Relaxed structures: FeSb2

In FeSb2, one Fe atom in 8 was replaced by Cr, Co or Zn. All runs used one cell of 24 atoms, in which the atoms and the lattice relaxed.

Cr substituting for Fe in FeSb2 (I4/mcm), 1 in 8, spin-polarized, relaxed in PBEsol:
{"group": "I422", "cell": {"a": 8.912, "c": 11.357}, "sites": [["Cr", "2b", 0, 0, 0.5], ["Fe", "2a", 0, 0, 0], ["Fe", "4c", 0, 0.5, 0], ["Fe", "4d", 0, 0.5, 0.25], ["Fe", "4e", 0, 0, 0.2428], ["Sb", "16k", 0.0846, 0.2498, 0.6256], ["Sb", "16k", 0.0859, 0.2498, 0.1245]]}

Co substituting for Fe in FeSb2 (I4/mcm), 1 in 8, spin-polarized, relaxed in PBEsol:
{"group": "I422", "cell": {"a": 8.876, "c": 11.33}, "sites": [["Co", "2b", 0, 0, 0.5], ["Fe", "2a", 0, 0, 0], ["Fe", "4c", 0, 0.5, 0], ["Fe", "4d", 0, 0.5, 0.25], ["Fe", "4e", 0, 0, 0.2539], ["Sb", "16k", 0.0835, 0.2496, 0.1256], ["Sb", "16k", 0.0846, 0.2502, 0.6248]]}

Zn substituting for Fe in FeSb2 (I4/mcm), 1 in 8, spin-polarized, relaxed in PBEsol:
{"group": "I422", "cell": {"a": 9.018, "c": 11.42}, "sites": [["Fe", "2a", 0, 0, 0], ["Fe", "4c", 0, 0.5, 0], ["Fe", "4d", 0, 0.5, 0.25], ["Fe", "4e", 0, 0, 0.2784], ["Sb", "16k", 0.0851, 0.2665, 0.6296], ["Sb", "16k", 0.0854, 0.2453, 0.1269], ["Zn", "2b", 0, 0, 0.5]]}
